Relaxed structures: MgNi2In

In MgNi2In, every Ni atom was replaced by Cu, Rh or Pt. Each began in the structure of MgNi2In, and the atoms and the lattice relaxed within its symmetry.

MgNi2In (P4/mmm), relaxed in rev-vdW-DF2 (VASP):
{"group": "P4/mmm", "cell": {"a": 4.265, "c": 3.2}, "sites": [["In", "1c", 0.5, 0.5, 0], ["Mg", "1a", 0, 0, 0], ["Ni", "2e", 0, 0.5, 0.5]]}

MgNi2In (P4/mmm), relaxed in SOGGA (VASP):
{"group": "P4/mmm", "cell": {"a": 4.234, "c": 3.15}, "sites": [["In", "1c", 0.5, 0.5, 0], ["Mg", "1a", 0, 0, 0], ["Ni", "2e", 0, 0.5, 0.5]]}

MgNi2In (P4/mmm), relaxed in r2SCAN+SOC (our DFT code):
{"group": "P4/mmm", "cell": {"a": 4.252, "c": 3.178}, "sites": [["In", "1c", 0.5, 0.5, 0], ["Mg", "1a", 0, 0, 0], ["Ni", "2e", 0, 0.5, 0.5]]}

MgNi2In (P4/mmm), relaxed in HSE06 (our DFT code):
{"group": "P4/mmm", "cell": {"a": 4.329, "c": 3.079}, "sites": [["In", "1c", 0.5, 0.5, 0], ["Mg", "1a", 0, 0, 0], ["Ni", "2e", 0, 0.5, 0.5]]}

MgNi2In (P4/mmm), relaxed in vdW-DF-cx (SIESTA):
{"group": "P4/mmm", "cell": {"a": 4.285, "c": 3.165}, "sites": [["In", "1c", 0.5, 0.5, 0], ["Mg", "1a", 0, 0, 0], ["Ni", "2e", 0, 0.5, 0.5]]}

MgCu2In (P4/mmm), unstable to distortion according to a learned potential, relaxed in PBEsol (our DFT code):
{"group": "P4/mmm", "cell": {"a": 4.339, "c": 3.307}, "sites": [["Cu", "2e", 0, 0.5, 0.5], ["In", "1c", 0.5, 0.5, 0], ["Mg", "1a", 0, 0, 0]]}

MgCu2In (P4/mmm), unstable to distortion according to a learned potential, relaxed in rev-vdW-DF2 (VASP):
{"group": "P4/mmm", "cell": {"a": 4.378, "c": 3.35}, "sites": [["Cu", "2e", 0, 0.5, 0.5], ["In", "1c", 0.5, 0.5, 0], ["Mg", "1a", 0, 0, 0]]}

MgCu2In (P4/mmm), unstable to distortion according to a learned potential, relaxed in r2SCAN+SOC (our DFT code):
{"group": "P4/mmm", "cell": {"a": 4.358, "c": 3.318}, "sites": [["Cu", "2e", 0, 0.5, 0.5], ["In", "1c", 0.5, 0.5, 0], ["Mg", "1a", 0, 0, 0]]}

MgCu2In (P4/mmm), unstable to distortion according to a learned potential, relaxed in HSE06 (our DFT code):
{"group": "P4/mmm", "cell": {"a": 4.473, "c": 3.238}, "sites": [["Cu", "2e", 0, 0.5, 0.5], ["In", "1c", 0.5, 0.5, 0], ["Mg", "1a", 0, 0, 0]]}

MgCu2In (P4/mmm), unstable to distortion according to a learned potential, relaxed in vdW-DF-cx (SIESTA):
{"group": "P4/mmm", "cell": {"a": 4.375, "c": 3.34}, "sites": [["Cu", "2e", 0, 0.5, 0.5], ["In", "1c", 0.5, 0.5, 0], ["Mg", "1a", 0, 0, 0]]}

MgRh2In (P4/mmm), relaxed in rev-vdW-DF2 (VASP):
{"group": "P4/mmm", "cell": {"a": 4.449, "c": 3.179}, "sites": [["In", "1c", 0.5, 0.5, 0], ["Mg", "1a", 0, 0, 0], ["Rh", "2e", 0, 0.5, 0.5]]}

MgRh2In (P4/mmm), relaxed in r2SCAN+SOC (our DFT code):
{"group": "P4/mmm", "cell": {"a": 4.437, "c": 3.168}, "sites": [["In", "1c", 0.5, 0.5, 0], ["Mg", "1a", 0, 0, 0], ["Rh", "2e", 0, 0.5, 0.5]]}

MgRh2In (P4/mmm), relaxed in HSE06 (our DFT code):
{"group": "P4/mmm", "cell": {"a": 4.441, "c": 3.145}, "sites": [["In", "1c", 0.5, 0.5, 0], ["Mg", "1a", 0, 0, 0], ["Rh", "2e", 0, 0.5, 0.5]]}

MgRh2In (P4/mmm), relaxed in vdW-DF-cx (SIESTA):
{"group": "P4/mmm", "cell": {"a": 4.455, "c": 3.179}, "sites": [["In", "1c", 0.5, 0.5, 0], ["Mg", "1a", 0, 0, 0], ["Rh", "2e", 0, 0.5, 0.5]]}

MgPt2In (P4/mmm), relaxed in rev-vdW-DF2 (VASP):
{"group": "P4/mmm", "cell": {"a": 4.188, "c": 3.794}, "sites": [["In", "1c", 0.5, 0.5, 0], ["Mg", "1a", 0, 0, 0], ["Pt", "2e", 0, 0.5, 0.5]]}

MgPt2In (P4/mmm), relaxed in SOGGA (VASP):
{"group": "P4/mmm", "cell": {"a": 4.135, "c": 3.771}, "sites": [["In", "1c", 0.5, 0.5, 0], ["Mg", "1a", 0, 0, 0], ["Pt", "2e", 0, 0.5, 0.5]]}

MgPt2In (P4/mmm), relaxed in vdW-DF-cx (SIESTA):
{"group": "P4/mmm", "cell": {"a": 4.19, "c": 3.799}, "sites": [["In", "1c", 0.5, 0.5, 0], ["Mg", "1a", 0, 0, 0], ["Pt", "2e", 0, 0.5, 0.5]]}

MgPt2In (P4/mmm), held on the lattice of MgNi2In, relaxed in r2SCAN (our DFT code):
{"group": "P4/mmm", "cell": {"a": 4.252, "c": 3.18}, "sites": [["In", "1c", 0.5, 0.5, 0], ["Mg", "1a", 0, 0, 0], ["Pt", "2e", 0, 0.5, 0.5]]}

MgPt2In (P4/mmm), held on the lattice of MgNi2In, relaxed in PBEsol (our DFT code):
{"group": "P4/mmm", "cell": {"a": 4.235, "c": 3.171}, "sites": [["In", "1c", 0.5, 0.5, 0], ["Mg", "1a", 0, 0, 0], ["Pt", "2e", 0, 0.5, 0.5]]}

MgPt2In (P4/mmm), held on the lattice of MgNi2In, relaxed in rev-vdW-DF2 (VASP):
{"group": "P4/mmm", "cell": {"a": 4.265, "c": 3.2}, "sites": [["In", "1c", 0.5, 0.5, 0], ["Mg", "1a", 0, 0, 0], ["Pt", "2e", 0, 0.5, 0.5]]}

MgPt2In (P4/mmm), held on the lattice of MgNi2In, relaxed in r2SCAN+SOC (our DFT code):
{"group": "P4/mmm", "cell": {"a": 4.252, "c": 3.178}, "sites": [["In", "1c", 0.5, 0.5, 0], ["Mg", "1a", 0, 0, 0], ["Pt", "2e", 0, 0.5, 0.5]]}

MgPt2In (P4/mmm), held on the lattice of MgNi2In, relaxed in HSE06 (our DFT code):
{"group": "P4/mmm", "cell": {"a": 4.328, "c": 3.082}, "sites": [["In", "1c", 0.5, 0.5, 0], ["Mg", "1a", 0, 0, 0], ["Pt", "2e", 0, 0.5, 0.5]]}

MgPt2In (P4/mmm), held on the lattice of MgNi2In, relaxed in vdW-DF-cx (SIESTA):
{"group": "P4/mmm", "cell": {"a": 4.286, "c": 3.164}, "sites": [["In", "1c", 0.5, 0.5, 0], ["Mg", "1a", 0, 0, 0], ["Pt", "2e", 0, 0.5, 0.5]]}
